Relaxed structures: ScMn4Al8

A uniaxial stress strained ScMn4Al8 along [100]. Positive strain is tensile. The atoms and the rest of the lattice relaxed, so that the only stress is the imposed one.

ScMn4Al8 (I4/mmm), relaxed in PBEsol (GPAW):
{"group": "I4/mmm", "cell": {"a": 8.636, "c": 4.873}, "sites": [["Al", "8i", 0, 0.3374, 0], ["Al", "8j", 0, 0.2151, 0.5], ["Mn", "8f", 0.25, 0.25, 0.25], ["Sc", "2a", 0, 0, 0]]}

ScMn4Al8 (I4/mmm), +0.5% uniaxial strain along [100], relaxed in PBEsol (GPAW):
{"group": "Immm", "cell": {"a": 4.867, "b": 8.63, "c": 8.679}, "sites": [["Al", "4g", 0, 0.3377, 0], ["Al", "4h", 0, 0.2851, 0.5], ["Al", "4i", 0, 0, 0.3375], ["Al", "4j", 0, 0.5, 0.285], ["Mn", "8k", 0.25, 0.25, 0.25], ["Sc", "2a", 0, 0, 0]]}

ScMn4Al8 (I4/mmm), +1% uniaxial strain along [100], relaxed in PBEsol (GPAW):
{"group": "Immm", "cell": {"a": 4.862, "b": 8.624, "c": 8.723}, "sites": [["Al", "4g", 0, 0.338, 0], ["Al", "4h", 0, 0.2853, 0.5], ["Al", "4i", 0, 0, 0.3376], ["Al", "4j", 0, 0.5, 0.2851], ["Mn", "8k", 0.25, 0.25, 0.25], ["Sc", "2a", 0, 0, 0]]}

ScMn4Al8 (I4/mmm), +1.5% uniaxial strain along [100], relaxed in PBEsol (GPAW):
{"group": "Immm", "cell": {"a": 4.857, "b": 8.618, "c": 8.766}, "sites": [["Al", "4g", 0, 0.3383, 0], ["Al", "4h", 0, 0.2855, 0.5], ["Al", "4i", 0, 0, 0.3376], ["Al", "4j", 0, 0.5, 0.2852], ["Mn", "8k", 0.25, 0.25, 0.25], ["Sc", "2a", 0, 0, 0]]}

ScMn4Al8 (I4/mmm), +1.5% uniaxial strain along [100], other dimensions held, relaxed in PBEsol (GPAW):
{"group": "Immm", "cell": {"a": 4.873, "b": 8.636, "c": 8.766}, "sites": [["Al", "4g", 0, 0.3379, 0], ["Al", "4h", 0, 0.2853, 0.5], ["Al", "4i", 0, 0, 0.3373], ["Al", "4j", 0, 0.5, 0.285], ["Mn", "8k", 0.25, 0.25, 0.25], ["Sc", "2a", 0, 0, 0]]}
